Relaxed structures: Ba2Ti13O22

In Ba2Ti13O22, one O atom in 44 (site 5 of 7) was replaced by C, F or S. All runs used one cell of 74 atoms, in which the atoms and the lattice relaxed.

Ba2Ti13O22 (Cmce), relaxed in r2SCAN (our DFT code):
{"group": "Cmce", "cell": {"a": 11.644, "b": 9.983, "c": 14.079}, "sites": [["Ba", "8f", 0, 0.1675, 0.5869], ["O", "8e", 0.25, 0.019, 0.25], ["O", "8f", 0, 0.0026, 0.2511], ["O", "8f", 0, 0.1593, 0.9057], ["O", "16g", 0.1202, 0.0911, 0.4193], ["O", "16g", 0.1238, 0.0876, 0.0798], ["O", "16g", 0.1287, 0.2482, 0.7521], ["O", "16g", 0.2493, 0.1525, 0.9106], ["Ti", "4a", 0, 0, 0], ["Ti", "8d", 0.2435, 0, 0.5], ["Ti", "8f", 0, 0.1658, 0.3327], ["Ti", "16g", 0.1296, 0.0734, 0.8262], ["Ti", "16g", 0.2483, 0.1719, 0.3471]]}

Ba2Ti13O22 (Cmce), relaxed in PBEsol (our DFT code):
{"group": "Cmce", "cell": {"a": 11.543, "b": 9.932, "c": 13.997}, "sites": [["Ba", "8f", 0, 0.1667, 0.5875], ["O", "8e", 0.25, 0.0177, 0.25], ["O", "8f", 0, 0.0024, 0.2511], ["O", "8f", 0, 0.1604, 0.9071], ["O", "16g", 0.1202, 0.09, 0.4194], ["O", "16g", 0.1234, 0.0889, 0.0801], ["O", "16g", 0.1284, 0.2482, 0.7514], ["O", "16g", 0.2491, 0.1539, 0.5884], ["Ti", "4a", 0, 0, 0], ["Ti", "8d", 0.2442, 0, 0.5], ["Ti", "8f", 0, 0.165, 0.3331], ["Ti", "16g", 0.1298, 0.0743, 0.8271], ["Ti", "16g", 0.2485, 0.1728, 0.3467]]}

Ba2Ti13O22 (Cmce), relaxed in BEEF-vdW (VASP):
{"group": "Cmce", "cell": {"a": 11.76, "b": 10.095, "c": 14.226}, "sites": [["Ba", "8f", 0, 0.1674, 0.5874], ["O", "8e", 0.25, 0.0195, 0.25], ["O", "8f", 0, 0.0029, 0.2516], ["O", "8f", 0, 0.1586, 0.9054], ["O", "16g", 0.1204, 0.0916, 0.4195], ["O", "16g", 0.1239, 0.0881, 0.08], ["O", "16g", 0.1284, 0.2476, 0.7522], ["O", "16g", 0.2497, 0.1523, 0.9104], ["Ti", "4a", 0, 0, 0], ["Ti", "8d", 0.2437, 0, 0.5], ["Ti", "8f", 0, 0.1655, 0.3328], ["Ti", "16g", 0.1298, 0.0731, 0.826], ["Ti", "16g", 0.248, 0.173, 0.3472]]}

Ba2Ti13O22 (Cmce), relaxed in r2SCAN+D3(BJ)-ATM (our DFT code):
{"group": "Cmce", "cell": {"a": 11.619, "b": 9.957, "c": 14.043}, "sites": [["Ba", "8f", 0, 0.1673, 0.5868], ["O", "8e", 0.25, 0.0185, 0.25], ["O", "8f", 0, 0.0024, 0.2511], ["O", "8f", 0, 0.1598, 0.9061], ["O", "16g", 0.12, 0.0907, 0.4193], ["O", "16g", 0.1236, 0.0878, 0.0798], ["O", "16g", 0.1287, 0.2483, 0.7517], ["O", "16g", 0.2493, 0.1528, 0.9108], ["Ti", "4a", 0, 0, 0], ["Ti", "8d", 0.2434, 0, 0.5], ["Ti", "8f", 0, 0.1659, 0.3327], ["Ti", "16g", 0.1295, 0.0736, 0.8263], ["Ti", "16g", 0.2484, 0.1717, 0.347]]}

Ba2Ti13O22 (Cmce), relaxed in HISS+SOC (our DFT code):
{"group": "Cmce", "cell": {"a": 11.66, "b": 9.772, "c": 14.18}, "sites": [["Ba", "8f", 0, 0.1631, 0.5878], ["O", "8e", 0.25, 0.0187, 0.25], ["O", "8f", 0, 0.0078, 0.2492], ["O", "8f", 0, 0.1596, 0.9056], ["O", "16g", 0.1177, 0.0942, 0.4137], ["O", "16g", 0.1204, 0.0922, 0.0743], ["O", "16g", 0.1293, 0.2483, 0.2553], ["O", "16g", 0.2483, 0.1495, 0.9084], ["Ti", "4a", 0, 0, 0], ["Ti", "8d", 0.2424, 0, 0.5], ["Ti", "8f", 0, 0.1729, 0.3311], ["Ti", "16g", 0.1303, 0.0638, 0.8287], ["Ti", "16g", 0.2472, 0.1627, 0.1516]]}

C substituting for O (site 5 of 7) in Ba2Ti13O22 (Cmce), 1 in 44, relaxed in r2SCAN (our DFT code):
{"group": "C2", "cell": {"a": 11.65, "b": 10.032, "c": 14.072, "beta": 90.16}, "sites": [["Ba", "4c", 0.2466, 0.0836, 0.8376], ["Ba", "4c", 0.2466, 0.4175, 0.6635], ["C", "2a", 0, 0.7744, 0], ["O", "2a", 0, 0.2714, 0], ["O", "2b", 0, 0.23, 0.5], ["O", "2b", 0, 0.7257, 0.5], ["O", "4c", 0.0002, 0.9, 0.3416], ["O", "4c", 0.0008, 0.5951, 0.837], ["O", "4c", 0.002, 0.4021, 0.339], ["O", "4c", 0.0021, 0.1036, 0.1584], ["O", "4c", 0.1204, 0.9981, 0.5051], ["O", "4c", 0.1215, 0.4996, 0.9948], ["O", "4c", 0.1215, 0.4956, 0.5003], ["O", "4c", 0.1234, 0.0088, 0.0019], ["O", "4c", 0.1236, 0.8304, 0.8299], ["O", "4c", 0.1248, 0.6676, 0.6699], ["O", "4c", 0.1267, 0.3419, 0.1705], ["O", "4c", 0.127, 0.157, 0.33], ["O", "4c", 0.1275, 0.1574, 0.6679], ["O", "4c", 0.1287, 0.3421, 0.8315], ["O", "4c", 0.1297, 0.8446, 0.1723], ["O", "4c", 0.132, 0.6582, 0.3286], ["O", "4c", 0.2471, 0.7465, 0.4986], ["O", "4c", 0.2474, 0.9081, 0.6551], ["O", "4c", 0.2492, 0.2543, 0.9981], ["O", "4c", 0.2496, 0.0913, 0.1564], ["Ti", "4c", 0.0004, 0.0798, 0.5983], ["Ti", "4c", 0.0007, 0.9233, 0.0947], ["Ti", "4c", 0.001, 0.4206, 0.9015], ["Ti", "4c", 0.0035, 0.5736, 0.403], ["Ti", "4c", 0.0035, 0.2499, 0.7495], ["Ti", "4c", 0.0098, 0.7463, 0.2507], ["Ti", "4c", 0.1137, 0.6781, 0.9294], ["Ti", "4c", 0.1175, 0.8232, 0.5741], ["Ti", "4c", 0.1226, 0.3211, 0.4231], ["Ti", "4c", 0.1237, 0.1803, 0.0763], ["Ti", "4c", 0.2429, 0.2492, 0.2506], ["Ti", "4c", 0.2433, 0.5825, 0.417], ["Ti", "4c", 0.2449, 0.9174, 0.0841]]}

C substituting for O (site 5 of 7) in Ba2Ti13O22 (Cmce), 1 in 44, relaxed in PBEsol (our DFT code):
{"group": "C2", "cell": {"a": 11.561, "b": 9.976, "c": 13.978, "beta": 90.19}, "sites": [["Ba", "4c", 0.2461, 0.0832, 0.837], ["Ba", "4c", 0.2467, 0.4159, 0.6621], ["C", "2a", 0, 0.7741, 0], ["O", "2a", 0, 0.2711, 0], ["O", "2b", 0, 0.2317, 0.5], ["O", "2b", 0, 0.7304, 0.5], ["O", "4c", 0.0005, 0.1016, 0.8403], ["O", "4c", 0.0005, 0.5943, 0.8366], ["O", "4c", 0.0011, 0.9015, 0.66], ["O", "4c", 0.0026, 0.4051, 0.6622], ["O", "4c", 0.1205, 0.9974, 0.5042], ["O", "4c", 0.1219, 0.4993, 0.9954], ["O", "4c", 0.1224, 0.498, 0.5007], ["O", "4c", 0.123, 0.0081, 0.0019], ["O", "4c", 0.1248, 0.6655, 0.6705], ["O", "4c", 0.1252, 0.8311, 0.8302], ["O", "4c", 0.1268, 0.3413, 0.1697], ["O", "4c", 0.1279, 0.1548, 0.3308], ["O", "4c", 0.1283, 0.3421, 0.8317], ["O", "4c", 0.1285, 0.1588, 0.6681], ["O", "4c", 0.1305, 0.6589, 0.3298], ["O", "4c", 0.1316, 0.842, 0.1732], ["O", "4c", 0.2481, 0.7469, 0.4989], ["O", "4c", 0.2481, 0.2531, 0.9975], ["O", "4c", 0.2483, 0.0915, 0.1562], ["O", "4c", 0.2487, 0.9109, 0.658], ["Ti", "4c", 0, 0.0791, 0.4024], ["Ti", "4c", 0.0006, 0.4225, 0.9017], ["Ti", "4c", 0.0017, 0.9231, 0.0965], ["Ti", "4c", 0.0023, 0.5742, 0.4041], ["Ti", "4c", 0.0028, 0.2504, 0.7476], ["Ti", "4c", 0.0093, 0.749, 0.2492], ["Ti", "4c", 0.115, 0.6777, 0.929], ["Ti", "4c", 0.1206, 0.3237, 0.4207], ["Ti", "4c", 0.1207, 0.8223, 0.5755], ["Ti", "4c", 0.1212, 0.177, 0.0766], ["Ti", "4c", 0.2434, 0.2497, 0.2523], ["Ti", "4c", 0.245, 0.9143, 0.0843], ["Ti", "4c", 0.2457, 0.5822, 0.417]]}

C substituting for O (site 5 of 7) in Ba2Ti13O22 (Cmce), 1 in 44, relaxed in BEEF-vdW (VASP):
{"group": "C2", "cell": {"a": 11.767, "b": 10.14, "c": 14.222, "beta": 90.13}, "sites": [["Ba", "4c", 0.2459, 0.084, 0.8381], ["Ba", "4c", 0.2462, 0.4174, 0.6629], ["C", "2a", 0, 0.7755, 0], ["O", "2a", 0, 0.2724, 0], ["O", "2b", 0, 0.2291, 0.5], ["O", "2b", 0, 0.726, 0.5], ["O", "4c", 0.0004, 0.4025, 0.6614], ["O", "4c", 0.0005, 0.8995, 0.3416], ["O", "4c", 0.0006, 0.5961, 0.8379], ["O", "4c", 0.002, 0.1037, 0.1582], ["O", "4c", 0.1209, 0.9968, 0.5056], ["O", "4c", 0.1214, 0.501, 0.9941], ["O", "4c", 0.1222, 0.4955, 0.5003], ["O", "4c", 0.1234, 0.009, 0.0016], ["O", "4c", 0.1236, 0.8308, 0.8299], ["O", "4c", 0.1241, 0.6679, 0.6699], ["O", "4c", 0.1261, 0.3428, 0.1701], ["O", "4c", 0.1272, 0.1564, 0.6681], ["O", "4c", 0.1276, 0.1553, 0.3306], ["O", "4c", 0.1279, 0.3429, 0.8318], ["O", "4c", 0.1303, 0.8441, 0.1724], ["O", "4c", 0.1314, 0.6574, 0.3283], ["O", "4c", 0.2469, 0.7458, 0.4981], ["O", "4c", 0.2481, 0.9067, 0.6543], ["O", "4c", 0.2492, 0.0916, 0.1566], ["O", "4c", 0.2494, 0.2545, 0.998], ["Ti", "4c", 0.0005, 0.0785, 0.5984], ["Ti", "4c", 0.0011, 0.9238, 0.0951], ["Ti", "4c", 0.0015, 0.4216, 0.901], ["Ti", "4c", 0.0024, 0.2496, 0.7483], ["Ti", "4c", 0.0038, 0.5721, 0.4032], ["Ti", "4c", 0.01, 0.7472, 0.2501], ["Ti", "4c", 0.1139, 0.6797, 0.9301], ["Ti", "4c", 0.1179, 0.8224, 0.574], ["Ti", "4c", 0.1208, 0.3216, 0.4225], ["Ti", "4c", 0.1232, 0.18, 0.0762], ["Ti", "4c", 0.2421, 0.2485, 0.25], ["Ti", "4c", 0.2433, 0.5837, 0.4174], ["Ti", "4c", 0.2441, 0.9181, 0.0845]]}

C substituting for O (site 5 of 7) in Ba2Ti13O22 (Cmce), 1 in 44, relaxed in r2SCAN+D3(BJ)-ATM (our DFT code):
{"group": "C2", "cell": {"a": 11.625, "b": 10.007, "c": 14.032, "beta": 90.15}, "sites": [["Ba", "4c", 0.2468, 0.0835, 0.8374], ["Ba", "4c", 0.2469, 0.4175, 0.6636], ["C", "2a", 0, 0.7741, 0], ["O", "2a", 0, 0.2708, 0], ["O", "2b", 0, 0.2306, 0.5], ["O", "2b", 0, 0.7263, 0.5], ["O", "4c", 0.0004, 0.9006, 0.3412], ["O", "4c", 0.0009, 0.5947, 0.837], ["O", "4c", 0.0019, 0.4024, 0.3388], ["O", "4c", 0.002, 0.1032, 0.1588], ["O", "4c", 0.1205, 0.9984, 0.5047], ["O", "4c", 0.1216, 0.4959, 0.5004], ["O", "4c", 0.1217, 0.4992, 0.9951], ["O", "4c", 0.1233, 0.0086, 0.0016], ["O", "4c", 0.124, 0.8306, 0.83], ["O", "4c", 0.1251, 0.667, 0.6698], ["O", "4c", 0.1268, 0.342, 0.1704], ["O", "4c", 0.1272, 0.157, 0.33], ["O", "4c", 0.1278, 0.1579, 0.6679], ["O", "4c", 0.129, 0.3417, 0.8314], ["O", "4c", 0.13, 0.8443, 0.1724], ["O", "4c", 0.1321, 0.6585, 0.3287], ["O", "4c", 0.2471, 0.7468, 0.4985], ["O", "4c", 0.2474, 0.9088, 0.6556], ["O", "4c", 0.2493, 0.2539, 0.998], ["O", "4c", 0.2498, 0.091, 0.1566], ["Ti", "4c", 0.0002, 0.0799, 0.5982], ["Ti", "4c", 0.0004, 0.9233, 0.0949], ["Ti", "4c", 0.0009, 0.4204, 0.9014], ["Ti", "4c", 0.0033, 0.5741, 0.403], ["Ti", "4c", 0.0038, 0.25, 0.7494], ["Ti", "4c", 0.0097, 0.7467, 0.2507], ["Ti", "4c", 0.1138, 0.6777, 0.9296], ["Ti", "4c", 0.1178, 0.8234, 0.5743], ["Ti", "4c", 0.1226, 0.3215, 0.423], ["Ti", "4c", 0.1237, 0.18, 0.0764], ["Ti", "4c", 0.2435, 0.2493, 0.2507], ["Ti", "4c", 0.2437, 0.5826, 0.4171], ["Ti", "4c", 0.2447, 0.9171, 0.0842]]}

C substituting for O (site 5 of 7) in Ba2Ti13O22 (Cmce), 1 in 44, relaxed in HSE06 (our DFT code):
{"group": "C2", "cell": {"a": 11.612, "b": 10.009, "c": 14.058, "beta": 90.45}, "sites": [["Ba", "4c", 0.2454, 0.4173, 0.6643], ["Ba", "4c", 0.246, 0.086, 0.8398], ["C", "2a", 0, 0.7767, 0], ["O", "2a", 0, 0.2744, 0], ["O", "2b", 0, 0.2299, 0.5], ["O", "2b", 0, 0.7154, 0.5], ["O", "4c", 0.0006, 0.5965, 0.1624], ["O", "4c", 0.0038, 0.8962, 0.3447], ["O", "4c", 0.0048, 0.1075, 0.1574], ["O", "4c", 0.0085, 0.3982, 0.3412], ["O", "4c", 0.1199, 0.0012, 0.5065], ["O", "4c", 0.1205, 0.4998, 0.9931], ["O", "4c", 0.1222, 0.4915, 0.4993], ["O", "4c", 0.1225, 0.8295, 0.8287], ["O", "4c", 0.123, 0.6697, 0.6705], ["O", "4c", 0.1258, 0.0111, 0.0006], ["O", "4c", 0.1262, 0.1559, 0.6675], ["O", "4c", 0.1273, 0.3474, 0.1717], ["O", "4c", 0.1282, 0.8467, 0.1728], ["O", "4c", 0.1291, 0.3438, 0.8317], ["O", "4c", 0.1293, 0.1557, 0.327], ["O", "4c", 0.1345, 0.6578, 0.3271], ["O", "4c", 0.2437, 0.7438, 0.4974], ["O", "4c", 0.2443, 0.9058, 0.6529], ["O", "4c", 0.2478, 0.5905, 0.8442], ["O", "4c", 0.249, 0.7571, 0.0015], ["Ti", "4c", 0.001, 0.926, 0.9085], ["Ti", "4c", 0.0015, 0.4173, 0.9003], ["Ti", "4c", 0.0016, 0.0853, 0.4013], ["Ti", "4c", 0.0027, 0.25, 0.7516], ["Ti", "4c", 0.0064, 0.5714, 0.4014], ["Ti", "4c", 0.0111, 0.744, 0.2527], ["Ti", "4c", 0.1108, 0.6794, 0.9295], ["Ti", "4c", 0.1112, 0.8243, 0.5715], ["Ti", "4c", 0.1269, 0.1866, 0.0781], ["Ti", "4c", 0.127, 0.3115, 0.4242], ["Ti", "4c", 0.24, 0.9192, 0.0832], ["Ti", "4c", 0.2405, 0.5793, 0.4159], ["Ti", "4c", 0.2411, 0.2487, 0.2469]]}

F substituting for O (site 5 of 7) in Ba2Ti13O22 (Cmce), 1 in 44, relaxed in r2SCAN (our DFT code):
{"group": "C2", "cell": {"a": 11.642, "b": 10.021, "c": 14.097, "beta": 90.37}, "sites": [["Ba", "4c", 0.2436, 0.5865, 0.1634], ["Ba", "4c", 0.2459, 0.921, 0.3363], ["F", "2a", 0, 0.7641, 0], ["O", "2a", 0, 0.2689, 0], ["O", "2b", 0, 0.2319, 0.5], ["O", "2b", 0, 0.7298, 0.5], ["O", "4c", 0.0002, 0.0988, 0.1609], ["O", "4c", 0.0027, 0.4032, 0.6602], ["O", "4c", 0.0041, 0.5971, 0.8406], ["O", "4c", 0.0044, 0.9041, 0.3371], ["O", "4c", 0.1156, 0.9969, 0.0048], ["O", "4c", 0.1213, 0.4996, 0.0005], ["O", "4c", 0.1221, 0.1716, 0.3316], ["O", "4c", 0.1224, 0.4982, 0.4961], ["O", "4c", 0.1231, 0.8387, 0.1662], ["O", "4c", 0.124, 0.8402, 0.8319], ["O", "4c", 0.1241, 0.3379, 0.1723], ["O", "4c", 0.1251, 0.9997, 0.4998], ["O", "4c", 0.1284, 0.6571, 0.3306], ["O", "4c", 0.1294, 0.1576, 0.6706], ["O", "4c", 0.1302, 0.6612, 0.668], ["O", "4c", 0.1331, 0.3381, 0.8294], ["O", "4c", 0.2451, 0.0819, 0.1637], ["O", "4c", 0.2483, 0.2483, 0.5041], ["O", "4c", 0.2492, 0.4035, 0.3486], ["O", "4c", 0.2499, 0.2497, 0.9987], ["Ti", "4c", 0, 0.577, 0.4031], ["Ti", "4c", 0.0008, 0.9319, 0.1034], ["Ti", "4c", 0.002, 0.7487, 0.2547], ["Ti", "4c", 0.0043, 0.4206, 0.9026], ["Ti", "4c", 0.0043, 0.0715, 0.5948], ["Ti", "4c", 0.0102, 0.2547, 0.7488], ["Ti", "4c", 0.1163, 0.8271, 0.5768], ["Ti", "4c", 0.1196, 0.3244, 0.4266], ["Ti", "4c", 0.1247, 0.1812, 0.0763], ["Ti", "4c", 0.1321, 0.6665, 0.9185], ["Ti", "4c", 0.2461, 0.422, 0.9165], ["Ti", "4c", 0.2474, 0.7456, 0.7578], ["Ti", "4c", 0.2484, 0.0904, 0.5816]]}

F substituting for O (site 5 of 7) in Ba2Ti13O22 (Cmce), 1 in 44, relaxed in PBEsol (our DFT code):
{"group": "C2", "cell": {"a": 11.536, "b": 9.957, "c": 14.033, "beta": 90.38}, "sites": [["Ba", "4c", 0.2444, 0.5876, 0.1624], ["Ba", "4c", 0.2467, 0.9198, 0.3366], ["F", "2a", 0, 0.7627, 0], ["O", "2a", 0, 0.2676, 0], ["O", "2b", 0, 0.2315, 0.5], ["O", "2b", 0, 0.7309, 0.5], ["O", "4c", 0.0014, 0.098, 0.8382], ["O", "4c", 0.0023, 0.5967, 0.8398], ["O", "4c", 0.0033, 0.9044, 0.337], ["O", "4c", 0.0041, 0.4044, 0.661], ["O", "4c", 0.1162, 0.9978, 0.0041], ["O", "4c", 0.1216, 0.5004, 0.0011], ["O", "4c", 0.1227, 0.4986, 0.4975], ["O", "4c", 0.1235, 0.3386, 0.1716], ["O", "4c", 0.1238, 0.1683, 0.3316], ["O", "4c", 0.1239, 0.8383, 0.1674], ["O", "4c", 0.1243, 0.9988, 0.5], ["O", "4c", 0.1252, 0.8408, 0.8322], ["O", "4c", 0.1282, 0.6585, 0.3301], ["O", "4c", 0.1298, 0.6607, 0.6678], ["O", "4c", 0.1302, 0.1589, 0.6705], ["O", "4c", 0.1316, 0.3379, 0.8293], ["O", "4c", 0.245, 0.0816, 0.166], ["O", "4c", 0.2488, 0.4048, 0.347], ["O", "4c", 0.2489, 0.2483, 0.5035], ["O", "4c", 0.2497, 0.751, 0.0025], ["Ti", "4c", 0.0006, 0.5762, 0.4036], ["Ti", "4c", 0.0009, 0.9319, 0.1027], ["Ti", "4c", 0.0016, 0.7484, 0.2531], ["Ti", "4c", 0.0036, 0.0725, 0.5951], ["Ti", "4c", 0.0042, 0.4224, 0.9033], ["Ti", "4c", 0.009, 0.2525, 0.7476], ["Ti", "4c", 0.1177, 0.8265, 0.577], ["Ti", "4c", 0.1186, 0.3251, 0.4255], ["Ti", "4c", 0.1254, 0.1797, 0.0768], ["Ti", "4c", 0.1334, 0.6661, 0.9183], ["Ti", "4c", 0.2467, 0.4223, 0.9158], ["Ti", "4c", 0.2479, 0.7461, 0.7563], ["Ti", "4c", 0.2491, 0.0895, 0.5824]]}

F substituting for O (site 5 of 7) in Ba2Ti13O22 (Cmce), 1 in 44, relaxed in BEEF-vdW (VASP):
{"group": "C2", "cell": {"a": 11.756, "b": 10.133, "c": 14.255, "beta": 90.46}, "sites": [["Ba", "4c", 0.2431, 0.587, 0.1629], ["Ba", "4c", 0.2454, 0.921, 0.3367], ["F", "2a", 0, 0.7637, 0], ["O", "2a", 0, 0.2698, 0], ["O", "2b", 0, 0.2312, 0.5], ["O", "2b", 0, 0.7294, 0.5], ["O", "4c", 0.0007, 0.0994, 0.8393], ["O", "4c", 0.0034, 0.403, 0.66], ["O", "4c", 0.0037, 0.9036, 0.3376], ["O", "4c", 0.0038, 0.5971, 0.8403], ["O", "4c", 0.1157, 0.9978, 0.0058], ["O", "4c", 0.1218, 0.1708, 0.3316], ["O", "4c", 0.1218, 0.5003, 0.0009], ["O", "4c", 0.1223, 0.84, 0.1671], ["O", "4c", 0.1227, 0.4978, 0.4961], ["O", "4c", 0.1232, 0.3374, 0.1722], ["O", "4c", 0.124, 0.8407, 0.8326], ["O", "4c", 0.1248, 0.9988, 0.5003], ["O", "4c", 0.1278, 0.6566, 0.3304], ["O", "4c", 0.1297, 0.1573, 0.6707], ["O", "4c", 0.1303, 0.6603, 0.6677], ["O", "4c", 0.1327, 0.3385, 0.829], ["O", "4c", 0.2445, 0.0824, 0.1644], ["O", "4c", 0.2482, 0.2478, 0.5045], ["O", "4c", 0.2492, 0.4026, 0.3488], ["O", "4c", 0.2494, 0.2498, 0.998], ["Ti", "4c", 0.0002, 0.5761, 0.403], ["Ti", "4c", 0.0011, 0.7483, 0.2545], ["Ti", "4c", 0.0012, 0.9335, 0.1041], ["Ti", "4c", 0.0047, 0.0713, 0.5951], ["Ti", "4c", 0.0051, 0.4224, 0.9026], ["Ti", "4c", 0.0105, 0.2543, 0.748], ["Ti", "4c", 0.1167, 0.8263, 0.5768], ["Ti", "4c", 0.1193, 0.324, 0.4266], ["Ti", "4c", 0.1251, 0.1818, 0.0756], ["Ti", "4c", 0.1331, 0.6659, 0.9185], ["Ti", "4c", 0.2455, 0.4226, 0.9161], ["Ti", "4c", 0.247, 0.7458, 0.7573], ["Ti", "4c", 0.2488, 0.0904, 0.5817]]}

F substituting for O (site 5 of 7) in Ba2Ti13O22 (Cmce), 1 in 44, relaxed in r2SCAN+D3(BJ)-ATM (our DFT code):
{"group": "C2", "cell": {"a": 11.614, "b": 9.994, "c": 14.056, "beta": 90.35}, "sites": [["Ba", "4c", 0.2438, 0.5862, 0.1636], ["Ba", "4c", 0.246, 0.9208, 0.3362], ["F", "2a", 0, 0.7638, 0], ["O", "2a", 0, 0.2684, 0], ["O", "2b", 0, 0.2323, 0.5], ["O", "2b", 0, 0.7303, 0.5], ["O", "4c", 0.0002, 0.0985, 0.1612], ["O", "4c", 0.0028, 0.4035, 0.6604], ["O", "4c", 0.0038, 0.5968, 0.8403], ["O", "4c", 0.0045, 0.9044, 0.3368], ["O", "4c", 0.1157, 0.9969, 0.0045], ["O", "4c", 0.1214, 0.4995, 0.0007], ["O", "4c", 0.1225, 0.1713, 0.3316], ["O", "4c", 0.1225, 0.4984, 0.4965], ["O", "4c", 0.1234, 0.8382, 0.1661], ["O", "4c", 0.1243, 0.3382, 0.1723], ["O", "4c", 0.1244, 0.8404, 0.8318], ["O", "4c", 0.1252, 0.9999, 0.4996], ["O", "4c", 0.1286, 0.6575, 0.3306], ["O", "4c", 0.1296, 0.158, 0.6706], ["O", "4c", 0.1303, 0.6611, 0.668], ["O", "4c", 0.1331, 0.3378, 0.8294], ["O", "4c", 0.245, 0.0815, 0.164], ["O", "4c", 0.2485, 0.2488, 0.504], ["O", "4c", 0.2493, 0.4041, 0.3482], ["O", "4c", 0.25, 0.7496, 0.0015], ["Ti", "4c", 0.0001, 0.577, 0.5969], ["Ti", "4c", 0.0007, 0.9316, 0.1034], ["Ti", "4c", 0.0021, 0.7486, 0.2545], ["Ti", "4c", 0.0042, 0.0717, 0.5948], ["Ti", "4c", 0.0042, 0.4205, 0.9026], ["Ti", "4c", 0.0101, 0.2546, 0.7487], ["Ti", "4c", 0.1163, 0.8274, 0.5768], ["Ti", "4c", 0.1196, 0.3247, 0.4265], ["Ti", "4c", 0.1247, 0.1809, 0.0764], ["Ti", "4c", 0.1321, 0.6664, 0.9185], ["Ti", "4c", 0.2462, 0.4217, 0.9166], ["Ti", "4c", 0.2475, 0.7456, 0.7576], ["Ti", "4c", 0.2485, 0.0905, 0.5816]]}

S substituting for O (site 5 of 7) in Ba2Ti13O22 (Cmce), 1 in 44, relaxed in r2SCAN (our DFT code):
{"group": "C2", "cell": {"a": 11.704, "b": 10.066, "c": 14.13, "beta": 91.09}, "sites": [["Ba", "4c", 0.2391, 0.5881, 0.1611], ["Ba", "4c", 0.2428, 0.9206, 0.3364], ["O", "2a", 0, 0.2762, 0], ["O", "2b", 0, 0.2307, 0.5], ["O", "2b", 0, 0.728, 0.5], ["O", "4c", 0.0027, 0.9037, 0.3396], ["O", "4c", 0.0031, 0.4015, 0.6583], ["O", "4c", 0.0037, 0.1049, 0.8404], ["O", "4c", 0.0108, 0.5907, 0.8321], ["O", "4c", 0.1159, 0.0045, 0.0075], ["O", "4c", 0.1183, 0.173, 0.3326], ["O", "4c", 0.1195, 0.3369, 0.1731], ["O", "4c", 0.12, 0.842, 0.171], ["O", "4c", 0.1218, 0.4977, 0.4951], ["O", "4c", 0.126, 0.9999, 0.5002], ["O", "4c", 0.1268, 0.6563, 0.3324], ["O", "4c", 0.1275, 0.4993, 0.9961], ["O", "4c", 0.1303, 0.8433, 0.8255], ["O", "4c", 0.1309, 0.1562, 0.6705], ["O", "4c", 0.1336, 0.6599, 0.6657], ["O", "4c", 0.1369, 0.3382, 0.8284], ["O", "4c", 0.2375, 0.0804, 0.166], ["O", "4c", 0.2428, 0.2513, 0.0011], ["O", "4c", 0.2473, 0.403, 0.3503], ["O", "4c", 0.2474, 0.2477, 0.5047], ["S", "2a", 0, 0.7511, 0], ["Ti", "4c", 0.0016, 0.7475, 0.742], ["Ti", "4c", 0.0019, 0.5767, 0.5972], ["Ti", "4c", 0.0051, 0.9276, 0.8948], ["Ti", "4c", 0.0057, 0.0709, 0.5939], ["Ti", "4c", 0.01, 0.4238, 0.9], ["Ti", "4c", 0.0138, 0.2546, 0.7504], ["Ti", "4c", 0.117, 0.8264, 0.5761], ["Ti", "4c", 0.1189, 0.3232, 0.428], ["Ti", "4c", 0.1198, 0.1801, 0.0761], ["Ti", "4c", 0.1396, 0.67, 0.9109], ["Ti", "4c", 0.2488, 0.0896, 0.5821], ["Ti", "4c", 0.2493, 0.2467, 0.2458], ["Ti", "4c", 0.2495, 0.4208, 0.9157]]}

S substituting for O (site 5 of 7) in Ba2Ti13O22 (Cmce), 1 in 44, relaxed in PBEsol (our DFT code):
{"group": "C2", "cell": {"a": 11.603, "b": 9.994, "c": 14.059, "beta": 91.03}, "sites": [["Ba", "4c", 0.2402, 0.5897, 0.1602], ["Ba", "4c", 0.2433, 0.9195, 0.3367], ["O", "2a", 0, 0.273, 0], ["O", "2b", 0, 0.2309, 0.5], ["O", "2b", 0, 0.73, 0.5], ["O", "4c", 0.0016, 0.9047, 0.3385], ["O", "4c", 0.0044, 0.4026, 0.659], ["O", "4c", 0.0048, 0.1035, 0.8395], ["O", "4c", 0.0079, 0.5901, 0.8319], ["O", "4c", 0.1164, 0.0045, 0.0071], ["O", "4c", 0.119, 0.3368, 0.1727], ["O", "4c", 0.1207, 0.1697, 0.3326], ["O", "4c", 0.1212, 0.8404, 0.1712], ["O", "4c", 0.1222, 0.4987, 0.4964], ["O", "4c", 0.1241, 0.9991, 0.5002], ["O", "4c", 0.1261, 0.6573, 0.3319], ["O", "4c", 0.127, 0.4982, 0.9978], ["O", "4c", 0.1318, 0.8438, 0.8266], ["O", "4c", 0.1326, 0.6597, 0.6658], ["O", "4c", 0.1331, 0.159, 0.6707], ["O", "4c", 0.1339, 0.3393, 0.8291], ["O", "4c", 0.2371, 0.0799, 0.1686], ["O", "4c", 0.243, 0.2521, 0.9998], ["O", "4c", 0.2469, 0.4046, 0.3486], ["O", "4c", 0.2486, 0.2481, 0.5039], ["S", "2a", 0, 0.7492, 0], ["Ti", "4c", 0.0014, 0.5765, 0.5966], ["Ti", "4c", 0.0017, 0.7476, 0.745], ["Ti", "4c", 0.0054, 0.0729, 0.5953], ["Ti", "4c", 0.0058, 0.9277, 0.8956], ["Ti", "4c", 0.0078, 0.4254, 0.9018], ["Ti", "4c", 0.0128, 0.2514, 0.7477], ["Ti", "4c", 0.1179, 0.8267, 0.5768], ["Ti", "4c", 0.1183, 0.324, 0.427], ["Ti", "4c", 0.1211, 0.1793, 0.0763], ["Ti", "4c", 0.1403, 0.6683, 0.9109], ["Ti", "4c", 0.2491, 0.0891, 0.5825], ["Ti", "4c", 0.2494, 0.2468, 0.2471], ["Ti", "4c", 0.2498, 0.9213, 0.085]]}
